Relaxed structures: CoGa

Hydrostatic pressure was applied to CoGa. The atoms and the lattice relaxed at each pressure.

CoGa (Pm-3m), relaxed in WC (GPAW):
{"group": "Pm-3m", "cell": {"a": 2.858}, "sites": [["Co", "1a", 0, 0, 0], ["Ga", "1b", 0.5, 0.5, 0.5]]}

CoGa (Pm-3m), relaxed in vdW-DF3-opt2 (Quantum ESPRESSO):
{"group": "Pm-3m", "cell": {"a": 2.852}, "sites": [["Co", "1a", 0, 0, 0], ["Ga", "1b", 0.5, 0.5, 0.5]]}

CoGa (Pm-3m), relaxed in r2SCAN+SOC (our DFT code):
{"group": "Pm-3m", "cell": {"a": 2.844}, "sites": [["Co", "1a", 0, 0, 0], ["Ga", "1b", 0.5, 0.5, 0.5]]}

CoGa (Pm-3m), relaxed in HISS (our DFT code):
{"group": "Pm-3m", "cell": {"a": 2.818}, "sites": [["Co", "1a", 0, 0, 0], ["Ga", "1b", 0.5, 0.5, 0.5]]}

CoGa (Pm-3m), at 5 GPa, relaxed in r2SCAN (our DFT code):
{"group": "Pm-3m", "cell": {"a": 2.822}, "sites": [["Co", "1a", 0, 0, 0], ["Ga", "1b", 0.5, 0.5, 0.5]]}

CoGa (Pm-3m), at 5 GPa, relaxed in PBEsol (our DFT code):
{"group": "Pm-3m", "cell": {"a": 2.818}, "sites": [["Co", "1a", 0, 0, 0], ["Ga", "1b", 0.5, 0.5, 0.5]]}

CoGa (Pm-3m), at 5 GPa, relaxed in WC (GPAW):
{"group": "Pm-3m", "cell": {"a": 2.836}, "sites": [["Co", "1a", 0, 0, 0], ["Ga", "1b", 0.5, 0.5, 0.5]]}

CoGa (Pm-3m), at 5 GPa, relaxed in vdW-DF3-opt2 (Quantum ESPRESSO):
{"group": "Pm-3m", "cell": {"a": 2.828}, "sites": [["Co", "1a", 0, 0, 0], ["Ga", "1b", 0.5, 0.5, 0.5]]}

CoGa (Pm-3m), at 5 GPa, relaxed in r2SCAN+SOC (our DFT code):
{"group": "Pm-3m", "cell": {"a": 2.822}, "sites": [["Co", "1a", 0, 0, 0], ["Ga", "1b", 0.5, 0.5, 0.5]]}

CoGa (Pm-3m), at 5 GPa, relaxed in HSE06 (our DFT code):
{"group": "Pm-3m", "cell": {"a": 2.817}, "sites": [["Co", "1a", 0, 0, 0], ["Ga", "1b", 0.5, 0.5, 0.5]]}

CoGa (Pm-3m), at 5 GPa, relaxed in HISS (our DFT code):
{"group": "Pm-3m", "cell": {"a": 2.798}, "sites": [["Co", "1a", 0, 0, 0], ["Ga", "1b", 0.5, 0.5, 0.5]]}

CoGa (Pm-3m), at 5 GPa, relaxed in LDA (CP2K):
{"group": "Pm-3m", "cell": {"a": 2.798}, "sites": [["Co", "1a", 0, 0, 0], ["Ga", "1b", 0.5, 0.5, 0.5]]}

CoGa (Pm-3m), at 10 GPa, relaxed in r2SCAN (our DFT code):
{"group": "Pm-3m", "cell": {"a": 2.802}, "sites": [["Co", "1a", 0, 0, 0], ["Ga", "1b", 0.5, 0.5, 0.5]]}

CoGa (Pm-3m), at 10 GPa, relaxed in PBEsol (our DFT code):
{"group": "Pm-3m", "cell": {"a": 2.798}, "sites": [["Co", "1a", 0, 0, 0], ["Ga", "1b", 0.5, 0.5, 0.5]]}

CoGa (Pm-3m), at 10 GPa, relaxed in WC (GPAW):
{"group": "Pm-3m", "cell": {"a": 2.816}, "sites": [["Co", "1a", 0, 0, 0], ["Ga", "1b", 0.5, 0.5, 0.5]]}

CoGa (Pm-3m), at 10 GPa, relaxed in vdW-DF3-opt2 (Quantum ESPRESSO):
{"group": "Pm-3m", "cell": {"a": 2.808}, "sites": [["Co", "1a", 0, 0, 0], ["Ga", "1b", 0.5, 0.5, 0.5]]}

CoGa (Pm-3m), at 10 GPa, relaxed in r2SCAN+SOC (our DFT code):
{"group": "Pm-3m", "cell": {"a": 2.802}, "sites": [["Co", "1a", 0, 0, 0], ["Ga", "1b", 0.5, 0.5, 0.5]]}

CoGa (Pm-3m), at 10 GPa, relaxed in HSE06 (our DFT code):
{"group": "Pm-3m", "cell": {"a": 2.797}, "sites": [["Co", "1a", 0, 0, 0], ["Ga", "1b", 0.5, 0.5, 0.5]]}

CoGa (Pm-3m), at 10 GPa, relaxed in HISS (our DFT code):
{"group": "Pm-3m", "cell": {"a": 2.78}, "sites": [["Co", "1a", 0, 0, 0], ["Ga", "1b", 0.5, 0.5, 0.5]]}

CoGa (Pm-3m), at 10 GPa, relaxed in LDA (CP2K):
{"group": "Pm-3m", "cell": {"a": 2.779}, "sites": [["Co", "1a", 0, 0, 0], ["Ga", "1b", 0.5, 0.5, 0.5]]}

CoGa (Pm-3m), at 15 GPa, relaxed in r2SCAN (our DFT code):
{"group": "Pm-3m", "cell": {"a": 2.784}, "sites": [["Co", "1a", 0, 0, 0], ["Ga", "1b", 0.5, 0.5, 0.5]]}

CoGa (Pm-3m), at 15 GPa, relaxed in PBEsol (our DFT code):
{"group": "Pm-3m", "cell": {"a": 2.78}, "sites": [["Co", "1a", 0, 0, 0], ["Ga", "1b", 0.5, 0.5, 0.5]]}

CoGa (Pm-3m), at 15 GPa, relaxed in WC (GPAW):
{"group": "Pm-3m", "cell": {"a": 2.798}, "sites": [["Co", "1a", 0, 0, 0], ["Ga", "1b", 0.5, 0.5, 0.5]]}

CoGa (Pm-3m), at 15 GPa, relaxed in vdW-DF3-opt2 (Quantum ESPRESSO):
{"group": "Pm-3m", "cell": {"a": 2.789}, "sites": [["Co", "1a", 0, 0, 0], ["Ga", "1b", 0.5, 0.5, 0.5]]}

CoGa (Pm-3m), at 15 GPa, relaxed in r2SCAN+SOC (our DFT code):
{"group": "Pm-3m", "cell": {"a": 2.784}, "sites": [["Co", "1a", 0, 0, 0], ["Ga", "1b", 0.5, 0.5, 0.5]]}

CoGa (Pm-3m), at 15 GPa, relaxed in HSE06 (our DFT code):
{"group": "Pm-3m", "cell": {"a": 2.779}, "sites": [["Co", "1a", 0, 0, 0], ["Ga", "1b", 0.5, 0.5, 0.5]]}

CoGa (Pm-3m), at 15 GPa, relaxed in HISS (our DFT code):
{"group": "Pm-3m", "cell": {"a": 2.763}, "sites": [["Co", "1a", 0, 0, 0], ["Ga", "1b", 0.5, 0.5, 0.5]]}

CoGa (Pm-3m), at 15 GPa, relaxed in LDA (CP2K):
{"group": "Pm-3m", "cell": {"a": 2.762}, "sites": [["Co", "1a", 0, 0, 0], ["Ga", "1b", 0.5, 0.5, 0.5]]}

CoGa (Pm-3m), at 20 GPa, relaxed in r2SCAN (our DFT code):
{"group": "Pm-3m", "cell": {"a": 2.767}, "sites": [["Co", "1a", 0, 0, 0], ["Ga", "1b", 0.5, 0.5, 0.5]]}

CoGa (Pm-3m), at 20 GPa, relaxed in PBEsol (our DFT code):
{"group": "Pm-3m", "cell": {"a": 2.763}, "sites": [["Co", "1a", 0, 0, 0], ["Ga", "1b", 0.5, 0.5, 0.5]]}

CoGa (Pm-3m), at 20 GPa, relaxed in WC (GPAW):
{"group": "Pm-3m", "cell": {"a": 2.782}, "sites": [["Co", "1a", 0, 0, 0], ["Ga", "1b", 0.5, 0.5, 0.5]]}

CoGa (Pm-3m), at 20 GPa, relaxed in vdW-DF3-opt2 (Quantum ESPRESSO):
{"group": "Pm-3m", "cell": {"a": 2.772}, "sites": [["Co", "1a", 0, 0, 0], ["Ga", "1b", 0.5, 0.5, 0.5]]}

CoGa (Pm-3m), at 20 GPa, relaxed in r2SCAN+SOC (our DFT code):
{"group": "Pm-3m", "cell": {"a": 2.767}, "sites": [["Co", "1a", 0, 0, 0], ["Ga", "1b", 0.5, 0.5, 0.5]]}

CoGa (Pm-3m), at 20 GPa, relaxed in HSE06 (our DFT code):
{"group": "Pm-3m", "cell": {"a": 2.763}, "sites": [["Co", "1a", 0, 0, 0], ["Ga", "1b", 0.5, 0.5, 0.5]]}

CoGa (Pm-3m), at 20 GPa, relaxed in HISS (our DFT code):
{"group": "Pm-3m", "cell": {"a": 2.748}, "sites": [["Co", "1a", 0, 0, 0], ["Ga", "1b", 0.5, 0.5, 0.5]]}

CoGa (Pm-3m), at 20 GPa, relaxed in LDA (CP2K):
{"group": "Pm-3m", "cell": {"a": 2.747}, "sites": [["Co", "1a", 0, 0, 0], ["Ga", "1b", 0.5, 0.5, 0.5]]}
